Relaxed structures: VMn3O8

A uniaxial stress strained VMn3O8 along [11-20]. Positive strain is tensile. The atoms and the rest of the lattice relaxed, so that the only stress is the imposed one.

VMn3O8 (R-3m), +0.75% uniaxial strain along [11-20], spin-polarized, relaxed in PBE+D3(BJ) (VASP):
{"group": "C2/m", "cell": {"a": 9.652, "b": 5.82, "c": 5.636, "beta": 123.62}, "sites": [["Mn", "2b", 0, 0.5, 0], ["Mn", "4f", 0.25, 0.25, 0.5], ["O", "4i", 0.2374, 0.5, 0.2643], ["O", "4i", 0.2377, 0, 0.2657], ["O", "8j", 0.0132, 0.2511, 0.2362], ["V", "2a", 0, 0, 0]]}

VMn3O8 (R-3m), +1.5% uniaxial strain along [11-20], spin-polarized, relaxed in PBE+D3(BJ) (VASP):
{"group": "C2/m", "cell": {"a": 9.608, "b": 5.864, "c": 5.632, "beta": 123.59}, "sites": [["Mn", "2b", 0, 0.5, 0], ["Mn", "4f", 0.25, 0.25, 0.5], ["O", "4i", 0.238, 0.5, 0.2656], ["O", "4i", 0.238, 0, 0.2666], ["O", "8j", 0.0127, 0.2511, 0.235], ["V", "2a", 0, 0, 0]]}

VMn3O8 (R-3m), +2.25% uniaxial strain along [11-20], spin-polarized, relaxed in PBE+D3(BJ) (VASP):
{"group": "C2/m", "cell": {"a": 9.571, "b": 5.907, "c": 5.629, "beta": 123.59}, "sites": [["Mn", "2b", 0, 0.5, 0], ["Mn", "4f", 0.25, 0.25, 0.5], ["O", "4i", 0.2383, 0, 0.2674], ["O", "4i", 0.2385, 0.5, 0.2668], ["O", "8j", 0.0122, 0.2512, 0.2338], ["V", "2a", 0, 0, 0]]}

VMn3O8 (R-3m), +2.25% uniaxial strain along [11-20], other dimensions held, spin-polarized, relaxed in PBE+D3(BJ) (VASP):
{"group": "C2/m", "cell": {"a": 9.679, "b": 5.907, "c": 5.636, "beta": 123.56}, "sites": [["Mn", "2b", 0, 0.5, 0], ["Mn", "4f", 0.25, 0.25, 0.5], ["O", "4i", 0.2364, 0, 0.2658], ["O", "4i", 0.2365, 0.5, 0.265], ["O", "8j", 0.0142, 0.2511, 0.2355], ["V", "2a", 0, 0, 0]]}
